Relaxed structures: BaSr2Ag4

In BaSr2Ag4, every Ag atom was replaced by Li, Cu, Zn or Hg. Each began in the structure of BaSr2Ag4, and the atoms and the lattice relaxed within its symmetry.

BaSr2Ag4 (Immm), relaxed in PBEsol:
{"group": "Immm", "cell": {"a": 4.326, "b": 4.717, "c": 20.223}, "sites": [["Ag", "4i", 0, 0, 0.4318], ["Ag", "4j", 0, 0.5, 0.3562], ["Ba", "2a", 0, 0, 0], ["Sr", "4j", 0, 0.5, 0.1862]]}

BaSr2Ag4 (Immm), relaxed in HSE06:
{"group": "Immm", "cell": {"a": 4.48, "b": 4.821, "c": 20.814}, "sites": [["Ag", "4i", 0, 0, 0.4319], ["Ag", "4j", 0, 0.5, 0.3562], ["Ba", "2a", 0, 0, 0], ["Sr", "4j", 0, 0.5, 0.1856]]}

BaSr2Ag4 (Immm), relaxed in HISS:
{"group": "Immm", "cell": {"a": 4.497, "b": 4.835, "c": 20.855}, "sites": [["Ag", "4i", 0, 0, 0.432], ["Ag", "4j", 0, 0.5, 0.3568], ["Ba", "2a", 0, 0, 0], ["Sr", "4j", 0, 0.5, 0.1854]]}

BaSr2Li4 (Immm), unstable to distortion according to a learned potential, relaxed in PBEsol:
{"group": "Immm", "cell": {"a": 4.483, "b": 5.176, "c": 22.386}, "sites": [["Ba", "2a", 0, 0, 0], ["Li", "4i", 0, 0, 0.4326], ["Li", "4j", 0, 0.5, 0.36], ["Sr", "4j", 0, 0.5, 0.1918]]}

BaSr2Li4 (Immm), unstable to distortion according to a learned potential, relaxed in HSE06 (doubtful: it relaxed to a cell whose proportions differ from the given one's by over 8%):
{"group": "Immm", "cell": {"a": 4.891, "b": 5.074, "c": 22.374}, "sites": [["Ba", "2a", 0, 0, 0], ["Li", "4i", 0, 0, 0.4324], ["Li", "4j", 0, 0.5, 0.3591], ["Sr", "4j", 0, 0.5, 0.1895]]}

BaSr2Li4 (Immm), unstable to distortion according to a learned potential, relaxed in HISS (doubtful: it relaxed to a cell whose proportions differ from the given one's by over 8%):
{"group": "Immm", "cell": {"a": 4.909, "b": 5.101, "c": 22.536}, "sites": [["Ba", "2a", 0, 0, 0], ["Li", "4i", 0, 0, 0.4324], ["Li", "4j", 0, 0.5, 0.359], ["Sr", "4j", 0, 0.5, 0.1897]]}

BaSr2Cu4 (Immm), relaxed in PBEsol:
{"group": "Immm", "cell": {"a": 4.323, "b": 4.336, "c": 18.963}, "sites": [["Ba", "2a", 0, 0, 0], ["Cu", "4i", 0, 0, 0.4338], ["Cu", "4j", 0, 0.5, 0.1321], ["Sr", "4j", 0, 0.5, 0.3171]]}

BaSr2Cu4 (Immm), relaxed in HSE06:
{"group": "Immm", "cell": {"a": 4.434, "b": 4.458, "c": 19.828}, "sites": [["Ba", "2a", 0, 0, 0], ["Cu", "4i", 0, 0, 0.4339], ["Cu", "4j", 0, 0.5, 0.3678], ["Sr", "4j", 0, 0.5, 0.182]]}

BaSr2Cu4 (Immm), relaxed in HISS:
{"group": "Immm", "cell": {"a": 4.435, "b": 4.477, "c": 19.947}, "sites": [["Ba", "2a", 0, 0, 0], ["Cu", "4i", 0, 0, 0.4341], ["Cu", "4j", 0, 0.5, 0.3684], ["Sr", "4j", 0, 0.5, 0.1816]]}

BaSr2Zn4 (Immm), relaxed in PBEsol:
{"group": "Immm", "cell": {"a": 4.392, "b": 4.575, "c": 19.939}, "sites": [["Ba", "2a", 0, 0, 0], ["Sr", "4j", 0, 0.5, 0.1855], ["Zn", "4i", 0, 0, 0.4333], ["Zn", "4j", 0, 0.5, 0.3666]]}

BaSr2Zn4 (Immm), relaxed in HSE06:
{"group": "Immm", "cell": {"a": 4.578, "b": 4.692, "c": 20.474}, "sites": [["Ba", "2a", 0, 0, 0], ["Sr", "4j", 0, 0.5, 0.1855], ["Zn", "4i", 0, 0, 0.433], ["Zn", "4j", 0, 0.5, 0.3665]]}

BaSr2Zn4 (Immm), relaxed in HISS:
{"group": "Immm", "cell": {"a": 4.41, "b": 4.718, "c": 21.001}, "sites": [["Ba", "2a", 0, 0, 0], ["Sr", "4j", 0, 0.5, 0.1857], ["Zn", "4i", 0, 0, 0.4336], ["Zn", "4j", 0, 0.5, 0.3681]]}

BaSr2Hg4 (Immm), relaxed in PBEsol:
{"group": "Immm", "cell": {"a": 4.212, "b": 4.979, "c": 21.097}, "sites": [["Ba", "2a", 0, 0, 0], ["Hg", "4i", 0, 0, 0.4317], ["Hg", "4j", 0, 0.5, 0.352], ["Sr", "4j", 0, 0.5, 0.1881]]}

BaSr2Hg4 (Immm), relaxed in HSE06:
{"group": "Immm", "cell": {"a": 4.35, "b": 5.067, "c": 21.54}, "sites": [["Ba", "2a", 0, 0, 0], ["Hg", "4i", 0, 0, 0.432], ["Hg", "4j", 0, 0.5, 0.3524], ["Sr", "4j", 0, 0.5, 0.1876]]}

BaSr2Hg4 (Immm), relaxed in HISS:
{"group": "Immm", "cell": {"a": 4.356, "b": 5.052, "c": 21.518}, "sites": [["Ba", "2a", 0, 0, 0], ["Hg", "4i", 0, 0, 0.432], ["Hg", "4j", 0, 0.5, 0.3534], ["Sr", "4j", 0, 0.5, 0.1876]]}

BaSr2Cu4 (Immm), held on the lattice of BaSr2Ag4, relaxed in r2SCAN:
{"group": "Immm", "cell": {"a": 4.41, "b": 4.768, "c": 20.583}, "sites": [["Ba", "2a", 0, 0, 0], ["Cu", "4i", 0, 0, 0.4362], ["Cu", "4j", 0, 0.5, 0.3811], ["Sr", "4j", 0, 0.5, 0.174]]}

BaSr2Cu4 (Immm), held on the lattice of BaSr2Ag4, relaxed in PBEsol:
{"group": "Immm", "cell": {"a": 4.326, "b": 4.717, "c": 20.223}, "sites": [["Ba", "2a", 0, 0, 0], ["Cu", "4i", 0, 0, 0.4362], ["Cu", "4j", 0, 0.5, 0.3799], ["Sr", "4j", 0, 0.5, 0.1747]]}

BaSr2Cu4 (Immm), held on the lattice of BaSr2Ag4, relaxed in HSE06:
{"group": "Immm", "cell": {"a": 4.482, "b": 4.819, "c": 20.813}, "sites": [["Ba", "2a", 0, 0, 0], ["Cu", "4i", 0, 0, 0.4359], ["Cu", "4j", 0, 0.5, 0.3767], ["Sr", "4j", 0, 0.5, 0.1761]]}

BaSr2Cu4 (Immm), held on the lattice of BaSr2Ag4, relaxed in HISS:
{"group": "Immm", "cell": {"a": 4.497, "b": 4.835, "c": 20.856}, "sites": [["Ba", "2a", 0, 0, 0], ["Cu", "4i", 0, 0, 0.4359], ["Cu", "4j", 0, 0.5, 0.3768], ["Sr", "4j", 0, 0.5, 0.176]]}
